Pr2Ni3Sn6 (I4mm)

The starting structure is that of Pr2Cu3Sn6 (I4mm), with Cu replaced by Ni.

VASP relaxed the atoms and the lattice in PBE, with PBE PAW potentials (Ni_pv, Sn_d, Pr_3), a 520 eV cutoff, Gaussian smearing of 0.1 eV and 6×6×6 k-points along the computed cell's own vectors. The spins are collinear and spin–orbit coupling is left out, so no moment has an orbital part. An atom's moment is the part within a sphere round it, so the atoms' moments needn't add up to the cell's.

Computing times, on virtual CPUs of a shared Intel Xeon server
Method | k-points | Work | Runs | Total CPU time
PBE (VASP) | 6×6×6 | 1 cell of 11 atoms, relaxed | 6 | 7.7 h
A total includes any relaxation, mostly from another method's geometry, and further runs for band edges, spin states, other properties or references, whose cells and meshes can differ.

The 4f electrons of Pr are frozen in the core, as in Pr³⁺, so no computed moment includes theirs. By Hund's rules the free ion has 3.2 μB, from spin and orbit together, and a crystal's field can lower that. The PBE formation energy is against the pure elements, each relaxed by the same method, and has no fitted corrections. In a test on known compounds, such values lay typically 0.05 eV per atom from measured enthalpies, and over 0.18 in one case of ten. It doesn't show whether the crystal is stable against other compounds.

Property | Method and value
Net spin moment of the 11-atom cell, without the 4f electrons of Pr | PBE gives 0.00 μB
Formation energy | PBE gives −0.447 eV/atom
Volume | PBE gives 23.10 Å³ per atom

In PBE the state given has no atom with a moment of 0.1 μB or more, and no gap or one of under 0.1 eV. Its spins started with sizes of 1.5 μB on Ni. The crystal was first relaxed from a start with parallel spins, and two other patterns of signs were then tried at that geometry. Both ended with much the same moments as the first. An order that wasn't tried may lie lower. The relaxation kept the symmetry of the atoms and their starting spins. Any distortions of under 0.02 Å were then averaged out.

The crystal is tetragonal, I4mm (No. 107), with a = 4.455 Å, c = 25.610 Å. These and the sites are of the conventional cell, and the computed one has 11 atoms.

Element | Site | Position | Spin moment in PBE, without the 4f electrons of Pr (μB)
Ni | 4b | 0, 1/2, 0.4128 | 0.00
Ni | 2a | 0, 0, 0.7637 | 0.00
Sn | 4b | 0, 1/2, 0.2133 | 0.00
Sn | 4b | 0, 1/2, 0.0996 | 0.00
Sn | 2a | 0, 0, 0.8617 | 0.00
Sn | 2a | 0, 0, 0.4634 | 0.00
Pr | 2a | 0, 0, 0.0012 | 0.00
Pr | 2a | 0, 0, 0.3181 | 0.00